Relaxed structures: Rb2Te

Films of Rb2Te were cut with (001), (010) or (110) faces. Each has the bulk's composition, and bare surfaces. The in-plane lattice was held at the bulk's, and all atoms relaxed.

The (001) surface of Rb2Te (Pnma), 10.9 Å film, relaxed in HSE06:
12
Lattice="9.1627 0 0 0 5.576 0 0 0 22.2463" pbc="T T F"
Rb 4.845 4.182 6.641
Rb 1.133 1.394 7.396
Te 6.773 1.394 7.446
Te 2.294 4.182 9.36
Rb 7.827 4.182 9.365
Rb 4.616 1.394 10.31
Rb 0.035 1.394 11.937
Rb 3.245 4.182 12.881
Te 6.875 4.182 12.887
Te 2.192 1.394 14.8
Rb 5.715 1.394 14.85
Rb 0.264 4.182 15.605

The (001) surface of Rb2Te (Pnma), 10.9 Å film, relaxed in PBEsol:
12
Lattice="8.9591 0 0 0 5.4882 0 0 0 22.2463" pbc="T T F"
Rb 4.699 4.116 6.679
Rb 1.137 1.372 7.44
Te 6.61 1.372 7.47
Te 2.246 4.116 9.413
Rb 7.632 4.116 9.371
Rb 4.553 1.372 10.372
Rb 0.073 1.372 11.874
Te 6.726 4.116 12.834
Rb 3.152 4.116 12.875
Te 2.13 1.372 14.776
Rb 5.617 1.372 14.807
Rb 0.219 4.116 15.568

The (001) surface of Rb2Te (Pnma), 10.9 Å film, relaxed in r2SCAN:
12
Lattice="9.0765 0 0 0 5.5782 0 0 0 22.2463" pbc="T T F"
Rb 4.77 4.184 6.633
Rb 1.155 1.395 7.39
Te 6.696 1.395 7.441
Te 2.271 4.184 9.389
Rb 7.73 4.184 9.355
Rb 4.607 1.395 10.391
Rb 0.069 1.395 11.855
Rb 3.192 4.184 12.891
Te 6.809 4.184 12.857
Te 2.158 1.395 14.805
Rb 5.694 1.395 14.857
Rb 0.232 4.184 15.614

The (110) surface of Rb2Te (Pnma), 9.4 Å film, relaxed in HSE06:
24
Lattice="10.726 0 0 0 11.0367 0 0 0 22.0851" pbc="T T F"
Rb 0.871 9.486 6.899
Rb 8.786 4.694 7.237
Rb 6.685 0.96 7.496
Rb 3.213 6.118 7.556
Te 10.154 1.513 7.822
Te 4.316 9.424 7.839
Rb 2.842 1.571 8.953
Te 5.65 4.078 9.208
Te 10.721 6.87 9.422
Rb 6.901 7.575 9.732
Rb 10.032 10.378 10.675
Rb 9.395 3.554 10.809
Rb 3.284 9.072 11.276
Rb 2.648 4.859 11.41
Rb 5.779 2.057 12.353
Te 1.958 1.352 12.663
Te 7.029 9.596 12.877
Rb 9.837 7.089 13.132
Te 8.363 3.906 14.246
Te 2.525 7.031 14.263
Rb 9.467 0.6 14.53
Rb 5.994 6.478 14.59
Rb 3.893 10.212 14.848
Rb 1.082 3.967 15.186

The (110) surface of Rb2Te (Pnma), 9.4 Å film, relaxed in PBEsol:
24
Lattice="10.5065 0 0 0 10.9077 0 0 0 22.0851" pbc="T T F"
Rb 0.86 9.371 6.954
Rb 8.626 4.666 7.292
Rb 6.558 0.96 7.493
Rb 3.153 6.024 7.597
Te 9.976 1.516 7.85
Te 4.254 9.295 7.888
Rb 2.817 1.542 8.991
Te 5.571 4.02 9.234
Te 0.025 6.808 9.47
Rb 6.766 7.468 9.775
Rb 9.799 10.272 10.673
Rb 9.241 3.504 10.814
Rb 3.179 8.958 11.271
Rb 2.621 4.818 11.412
Rb 5.654 2.014 12.31
Te 1.888 1.354 12.615
Te 6.849 9.474 12.851
Rb 9.603 6.995 13.094
Te 8.166 3.841 14.198
Te 2.444 6.97 14.235
Rb 9.267 0.57 14.488
Rb 5.862 6.414 14.593
Rb 3.794 10.12 14.793
Rb 1.054 3.917 15.131

The (110) surface of Rb2Te (Pnma), 9.4 Å film, relaxed in r2SCAN:
24
Lattice="10.6536 0 0 0 11.0485 0 0 0 22.0851" pbc="T T F"
Rb 0.865 9.491 6.882
Rb 8.727 4.721 7.244
Rb 6.645 0.975 7.466
Rb 3.175 6.099 7.548
Te 10.116 1.534 7.808
Te 4.307 9.415 7.827
Rb 2.856 1.56 8.969
Te 5.633 4.084 9.225
Te 0.01 6.891 9.441
Rb 6.868 7.583 9.734
Rb 9.97 10.397 10.675
Rb 9.335 3.542 10.811
Rb 3.259 9.067 11.274
Rb 2.624 4.873 11.41
Rb 5.726 2.058 12.351
Te 1.93 1.367 12.644
Te 6.961 9.609 12.86
Rb 9.737 7.084 13.116
Te 8.287 3.891 14.258
Te 2.478 7.058 14.277
Rb 9.418 0.574 14.537
Rb 5.949 6.499 14.619
Rb 3.867 10.245 14.841
Rb 1.076 3.967 15.203
